Relaxed structures: Zn2SSe

One point defect at a time was put into strained Zn2SSe: S vacancy; Se vacancy. The perfect cell has 32 atoms. Its lattice was held, and the atoms relaxed.

Zn2SSe (P-4m2), under -1% of biaxial strain in the (001) plane, relaxed in PBE (GPAW):
{"group": "P-4m2", "cell": {"a": 3.915, "c": 5.636}, "sites": [["S", "1b", 0.5, 0.5, 0], ["Se", "1d", 0, 0, 0.5], ["Zn", "2g", 0, 0.5, 0.2372]]}

A neutral S vacancy in Zn2SSe (P-4m2), under -1% of biaxial strain in the (001) plane, 32-atom cell, relaxed in PBE (GPAW):
{"group": "C2", "cell": {"a": 15.801, "b": 11.073, "c": 11.073, "beta": 134.49}, "sites": [["S", "2a", 0, 0.249, 0], ["S", "2a", 0, 0.7514, 0], ["S", "2b", 0, 0.7475, 0.5], ["S", "4c", 0.0015, 0.9967, 0.7478], ["S", "4c", 0.0031, 0.5019, 0.757], ["Se", "4c", 0.2364, 0.2396, 0.972], ["Se", "4c", 0.2462, 0.9981, 0.7497], ["Se", "4c", 0.2489, 0.0005, 0.2455], ["Se", "4c", 0.2494, 0.2424, 0.499], ["Zn", "4c", 0.0786, 0.135, 0.6624], ["Zn", "4c", 0.1117, 0.1197, 0.237], ["Zn", "4c", 0.1194, 0.622, 0.2358], ["Zn", "4c", 0.12, 0.8727, 0.4946], ["Zn", "4c", 0.1209, 0.8703, 0.9889], ["Zn", "4c", 0.1231, 0.6301, 0.7532], ["Zn", "4c", 0.1246, 0.3689, 0.9978], ["Zn", "4c", 0.14, 0.3977, 0.4901]]}

A neutral Se vacancy in Zn2SSe (P-4m2), under -1% of biaxial strain in the (001) plane, 32-atom cell, relaxed in PBE (GPAW):
{"group": "Fmm2", "cell": {"a": 15.659, "b": 15.659, "c": 11.273}, "sites": [["S", "16e", 0.1237, 0.1226, 0.9972], ["S", "16e", 0.1269, 0.1242, 0.501], ["Se", "4a", 0, 0, 0.7472], ["Se", "8b", 0.25, 0.25, 0.2506], ["Se", "8c", 0, 0.2465, 0.2443], ["Se", "8d", 0.2337, 0, 0.2415], ["Zn", "8c", 0, 0.1269, 0.8782], ["Zn", "8c", 0, 0.141, 0.3995], ["Zn", "8d", 0.0813, 0, 0.1296], ["Zn", "8d", 0.1316, 0, 0.6245], ["Zn", "16e", 0.1282, 0.2458, 0.1147], ["Zn", "16e", 0.2478, 0.1207, 0.8774]]}
